Relaxed structures: IrRhAl2

In IrRhAl2, every Rh atom was replaced by Co, Cu or Pt. Each began in the structure of IrRhAl2, and the atoms and the lattice relaxed within its symmetry.

IrPtAl2 (P4/mmm), relaxed in PBE (Quantum ESPRESSO):
{"group": "P4/mmm", "cell": {"a": 2.9, "c": 6.789}, "sites": [["Al", "2g", 0, 0, 0.2612], ["Ir", "1d", 0.5, 0.5, 0.5], ["Pt", "1c", 0.5, 0.5, 0]]}

IrCoAl2 (P4/mmm), held on the lattice of IrRhAl2, spin-polarized, relaxed in PBE (Quantum ESPRESSO):
{"group": "P4/mmm", "cell": {"a": 3.009, "c": 6.02}, "sites": [["Al", "2g", 0, 0, 0.2368], ["Co", "1c", 0.5, 0.5, 0], ["Ir", "1d", 0.5, 0.5, 0.5]]}
